Relaxed structures: FePt12In3

In FePt12In3, every Pt atom was replaced by Cu, Ag or Au. Each began in the structure of FePt12In3, and the atoms and the lattice relaxed within its symmetry.

FePt12In3 (P4/mmm), spin-polarized, relaxed in PBEsol:
{"group": "P4/mmm", "cell": {"a": 3.963, "c": 15.823}, "sites": [["Fe", "1a", 0, 0, 0], ["In", "1b", 0, 0, 0.5], ["In", "2g", 0, 0, 0.2459], ["Pt", "1c", 0.5, 0.5, 0], ["Pt", "1d", 0.5, 0.5, 0.5], ["Pt", "2h", 0.5, 0.5, 0.2449], ["Pt", "4i", 0, 0.5, 0.1163], ["Pt", "4i", 0, 0.5, 0.3727]]}

FeAg12In3 (P4/mmm), spin-polarized, relaxed in PBEsol:
{"group": "P4/mmm", "cell": {"a": 4.128, "c": 16.162}, "sites": [["Ag", "1c", 0.5, 0.5, 0], ["Ag", "1d", 0.5, 0.5, 0.5], ["Ag", "2h", 0.5, 0.5, 0.2438], ["Ag", "4i", 0, 0.5, 0.1153], ["Ag", "4i", 0, 0.5, 0.3712], ["Fe", "1a", 0, 0, 0], ["In", "1b", 0, 0, 0.5], ["In", "2g", 0, 0, 0.2418]]}

FeAu12In3 (P4/mmm), spin-polarized, relaxed in r2SCAN:
{"group": "P4/mmm", "cell": {"a": 4.183, "c": 16.43}, "sites": [["Au", "1c", 0.5, 0.5, 0], ["Au", "1d", 0.5, 0.5, 0.5], ["Au", "2h", 0.5, 0.5, 0.2441], ["Au", "4i", 0, 0.5, 0.1157], ["Au", "4i", 0, 0.5, 0.3717], ["Fe", "1a", 0, 0, 0], ["In", "1b", 0, 0, 0.5], ["In", "2g", 0, 0, 0.2425]]}

FeAu12In3 (P4/mmm), spin-polarized, relaxed in PBEsol:
{"group": "P4/mmm", "cell": {"a": 4.133, "c": 16.34}, "sites": [["Au", "1c", 0.5, 0.5, 0], ["Au", "1d", 0.5, 0.5, 0.5], ["Au", "2h", 0.5, 0.5, 0.2436], ["Au", "4i", 0, 0.5, 0.1157], ["Au", "4i", 0, 0.5, 0.3715], ["Fe", "1a", 0, 0, 0], ["In", "1b", 0, 0, 0.5], ["In", "2g", 0, 0, 0.2426]]}

FeCu12In3 (P4/mmm), held on the lattice of FePt12In3, spin-polarized, relaxed in r2SCAN:
{"group": "P4/mmm", "cell": {"a": 3.988, "c": 15.902}, "sites": [["Cu", "1c", 0.5, 0.5, 0], ["Cu", "1d", 0.5, 0.5, 0.5], ["Cu", "2h", 0.5, 0.5, 0.2674], ["Cu", "4i", 0, 0.5, 0.1053], ["Cu", "4i", 0, 0.5, 0.373], ["Fe", "1a", 0, 0, 0], ["In", "1b", 0, 0, 0.5], ["In", "2g", 0, 0, 0.2361]]}

FeCu12In3 (P4/mmm), held on the lattice of FePt12In3, spin-polarized, relaxed in PBEsol:
{"group": "P4/mmm", "cell": {"a": 3.963, "c": 15.822}, "sites": [["Cu", "1c", 0.5, 0.5, 0], ["Cu", "1d", 0.5, 0.5, 0.5], ["Cu", "2h", 0.5, 0.5, 0.2642], ["Cu", "4i", 0, 0.5, 0.1048], ["Cu", "4i", 0, 0.5, 0.3723], ["Fe", "1a", 0, 0, 0], ["In", "1b", 0, 0, 0.5], ["In", "2g", 0, 0, 0.2353]]}
